Relaxed structures: Fe4C

In Fe4C, the spins of the Fe atoms were started parallel, alternating in sign from one plane of Fe to the next, or absent. The atoms, the lattice and the sizes of the moments relaxed in each state.

Fe4C (started in Pm-3m), spins alternating (111) planes, relaxed in PBE (GPAW):
{"group": "R-3m", "cell": {"a": 5.285, "c": 6.711}, "sites": [["C", "3b", 0, 0, 0.5], ["Fe", "3a", 0, 0, 0], ["Fe", "9e", 0, 0.5, 0]]}
